Relaxed structures: W6AlSiC4

In W6AlSiC4, every W atom was replaced by Cr, Zr, Hf or Ta. Each began in the structure of W6AlSiC4, and the atoms and the lattice relaxed within its symmetry.

W6AlSiC4 (P-6m2), relaxed in PBE (VASP):
{"group": "P-6m2", "cell": {"a": 3.088, "c": 17.951}, "sites": [["Al", "1a", 0, 0, 0], ["C", "2h", "1/3", "2/3", 0.1847], ["C", "2i", "2/3", "1/3", 0.3279], ["Si", "1b", 0, 0, 0.5], ["W", "2g", 0, 0, 0.2567], ["W", "2h", "1/3", "2/3", 0.3939], ["W", "2i", "2/3", "1/3", 0.1222]]}

W6AlSiC4 (P-6m2), relaxed in r2SCAN (VASP):
{"group": "P-6m2", "cell": {"a": 3.079, "c": 17.81}, "sites": [["Al", "1a", 0, 0, 0], ["C", "2h", "1/3", "2/3", 0.1849], ["C", "2i", "2/3", "1/3", 0.3284], ["Si", "1b", 0, 0, 0.5], ["W", "2g", 0, 0, 0.2563], ["W", "2h", "1/3", "2/3", 0.3964], ["W", "2i", "2/3", "1/3", 0.1231]]}

Cr6AlSiC4 (P-6m2), spin-polarized, relaxed in PBE (VASP) (doubtful):
{"group": "P-6m2", "cell": {"a": 2.89, "c": 16.983}, "sites": [["Al", "1a", 0, 0, 0], ["C", "2h", "1/3", "2/3", 0.1833], ["C", "2i", "2/3", "1/3", 0.3253], ["Cr", "2g", 0, 0, 0.2534], ["Cr", "2h", "1/3", "2/3", 0.3876], ["Cr", "2i", "2/3", "1/3", 0.1255], ["Si", "1b", 0, 0, 0.5]]}

Hf6AlSiC4 (P-6m2), relaxed in PBEsol (GPAW):
{"group": "P-6m2", "cell": {"a": 3.272, "c": 19.017}, "sites": [["Al", "1a", 0, 0, 0], ["C", "2h", "1/3", "2/3", 0.184], ["C", "2i", "2/3", "1/3", 0.3281], ["Hf", "2g", 0, 0, 0.2565], ["Hf", "2h", "1/3", "2/3", 0.3908], ["Hf", "2i", "2/3", "1/3", 0.1221], ["Si", "1b", 0, 0, 0.5]]}

Hf6AlSiC4 (P-6m2), held on the lattice of W6AlSiC4, relaxed in PBEsol (GPAW):
{"group": "P-6m2", "cell": {"a": 3.063, "c": 17.871}, "sites": [["Al", "1a", 0, 0, 0], ["C", "2h", "1/3", "2/3", 0.1802], ["C", "2i", "2/3", "1/3", 0.3271], ["Hf", "2g", 0, 0, 0.254], ["Hf", "2h", "1/3", "2/3", 0.3936], ["Hf", "2i", "2/3", "1/3", 0.1143], ["Si", "1b", 0, 0, 0.5]]}

Hf6AlSiC4 (P-6m2), held on the lattice of W6AlSiC4, relaxed in PBE (VASP):
{"group": "P-6m2", "cell": {"a": 3.088, "c": 17.95}, "sites": [["Al", "1a", 0, 0, 0], ["C", "2h", "1/3", "2/3", 0.1803], ["C", "2i", "2/3", "1/3", 0.3272], ["Hf", "2g", 0, 0, 0.2541], ["Hf", "2h", "1/3", "2/3", 0.3935], ["Hf", "2i", "2/3", "1/3", 0.1147], ["Si", "1b", 0, 0, 0.5]]}
